Relaxed structures: SnF2

The amount of In in SnF2 was varied, by putting it in place of one Sn atom in cells of 24 and 12 atoms. In each cell the atoms and the lattice relaxed.

In substituting for Sn in SnF2 (P41212), 12.5% In, spin-polarized, relaxed in PBEsol (VASP):
{"group": "C2", "cell": {"a": 17.57, "b": 7.149, "c": 7.141, "beta": 113.6}, "sites": [["F", "4c", 0.0336, 0.8004, 0.2264], ["F", "4c", 0.0362, 0.2912, 0.7353], ["F", "4c", 0.0893, 0.9343, 0.6357], ["F", "4c", 0.0926, 0.4542, 0.1458], ["F", "4c", 0.15, 0.0729, 0.2059], ["F", "4c", 0.168, 0.5458, 0.7172], ["F", "4c", 0.2118, 0.1841, 0.9055], ["F", "4c", 0.2162, 0.7129, 0.4088], ["In", "2a", 0, 0.2425, 0], ["Sn", "2b", 0, 0.723, 0.5], ["Sn", "4c", 0.1248, 0.755, 0.1049], ["Sn", "4c", 0.1251, 0.2448, 0.6029], ["Sn", "4c", 0.2469, 0.2717, 0.2417]]}

In substituting for Sn in SnF2 (P41212), 25% In, spin-polarized, relaxed in PBEsol (VASP):
12
Lattice="5.0524 0.0002 0.0157 0.0002 5.0524 -0.0157 0.0257 -0.0257 7.9691" pbc="T T T"
Sn 4.926 4.926 0
F 1.804 3.737 0.546
F 0.682 1.195 1.511
Sn 2.652 2.411 2
F 3.848 4.293 2.489
F 1.358 3.33 3.454
In 0.094 0.068 3.985
F 3.356 1.332 4.516
F 4.318 3.822 5.48
Sn 2.437 2.626 5.969
F 1.22 0.656 6.458
F 3.763 1.778 7.423
